Relaxed structures: Ti6Si2BC

Biaxial strain was applied to Ti6Si2BC in the (001) plane. Positive strain is tensile. Indices refer to the conventional cell of the ordered crystal (C2/m). The atoms and the rest of the lattice relaxed, so that the only stress is the imposed one.

Ti6Si2BC (C2/m), -1% biaxial strain in the (001) plane, relaxed in r2SCAN (VASP):
{"group": "C2/m", "cell": {"a": 10.235, "b": 3.19, "c": 8.389, "beta": 90.17}, "sites": [["B", "2a", 0, 0, 0], ["C", "2c", 0, 0, 0.5], ["Si", "4i", 0.2477, 0, 0.7467], ["Ti", "4i", 0.0478, 0, 0.2544], ["Ti", "4i", 0.1322, 0.5, 0.5421], ["Ti", "4i", 0.1377, 0.5, 0.9523]]}

Ti6Si2BC (C2/m), -1% biaxial strain in the (001) plane, relaxed in PBEsol (VASP):
{"group": "C2/m", "cell": {"a": 10.122, "b": 3.159, "c": 8.354, "beta": 90.26}, "sites": [["B", "2a", 0, 0, 0], ["C", "2c", 0, 0, 0.5], ["Si", "4i", 0.2469, 0, 0.7468], ["Ti", "4i", 0.0469, 0, 0.2547], ["Ti", "4i", 0.1325, 0.5, 0.5412], ["Ti", "4i", 0.1386, 0.5, 0.953]]}

Ti6Si2BC (C2/m), +1% biaxial strain in the (001) plane, relaxed in r2SCAN (VASP):
{"group": "C2/m", "cell": {"a": 10.442, "b": 3.254, "c": 8.296, "beta": 90.14}, "sites": [["B", "2a", 0, 0, 0], ["C", "2c", 0, 0, 0.5], ["Si", "4i", 0.2482, 0, 0.7468], ["Ti", "4i", 0.051, 0, 0.2548], ["Ti", "4i", 0.1307, 0.5, 0.5437], ["Ti", "4i", 0.1356, 0.5, 0.9508]]}

Ti6Si2BC (C2/m), +1% biaxial strain in the (001) plane, relaxed in PBEsol (VASP):
{"group": "C2/m", "cell": {"a": 10.326, "b": 3.223, "c": 8.264, "beta": 90.21}, "sites": [["B", "2a", 0, 0, 0], ["C", "2c", 0, 0, 0.5], ["Si", "4i", 0.2469, 0, 0.747], ["Ti", "4i", 0.05, 0, 0.255], ["Ti", "4i", 0.1309, 0.5, 0.5424], ["Ti", "4i", 0.1365, 0.5, 0.9524]]}

Ti6Si2BC (C2/m), +2% biaxial strain in the (001) plane, relaxed in r2SCAN (VASP):
{"group": "C2/m", "cell": {"a": 10.545, "b": 3.287, "c": 8.251, "beta": 90.13}, "sites": [["B", "2a", 0, 0, 0], ["C", "2c", 0, 0, 0.5], ["Si", "4i", 0.2485, 0, 0.7468], ["Ti", "4i", 0.0528, 0, 0.255], ["Ti", "4i", 0.1299, 0.5, 0.5446], ["Ti", "4i", 0.1346, 0.5, 0.95]]}

Ti6Si2BC (C2/m), +2% biaxial strain in the (001) plane, relaxed in PBEsol (VASP):
{"group": "C2/m", "cell": {"a": 10.428, "b": 3.255, "c": 8.218, "beta": 90.19}, "sites": [["B", "2a", 0, 0, 0], ["C", "2c", 0, 0, 0.5], ["Si", "4i", 0.2471, 0, 0.7471], ["Ti", "4i", 0.0519, 0, 0.2552], ["Ti", "4i", 0.13, 0.5, 0.5433], ["Ti", "4i", 0.1354, 0.5, 0.9516]]}

Ti6Si2BC (C2/m), +2% biaxial strain in the (001) plane, other dimensions held, relaxed in r2SCAN (VASP):
{"group": "C2/m", "cell": {"a": 10.545, "b": 3.287, "c": 8.342, "beta": 90.15}, "sites": [["B", "2a", 0, 0, 0], ["C", "2c", 0, 0, 0.5], ["Si", "4i", 0.2485, 0, 0.7467], ["Ti", "4i", 0.0514, 0, 0.2551], ["Ti", "4i", 0.1299, 0.5, 0.544], ["Ti", "4i", 0.1348, 0.5, 0.9503]]}

Ti6Si2BC (C2/m), +2% biaxial strain in the (001) plane, other dimensions held, relaxed in PBEsol (VASP):
{"group": "C2/m", "cell": {"a": 10.428, "b": 3.255, "c": 8.309, "beta": 90.25}, "sites": [["B", "2a", 0, 0, 0], ["C", "2c", 0, 0, 0.5], ["Si", "4i", 0.2472, 0, 0.747], ["Ti", "4i", 0.0504, 0, 0.2553], ["Ti", "4i", 0.13, 0.5, 0.5427], ["Ti", "4i", 0.1356, 0.5, 0.9519]]}
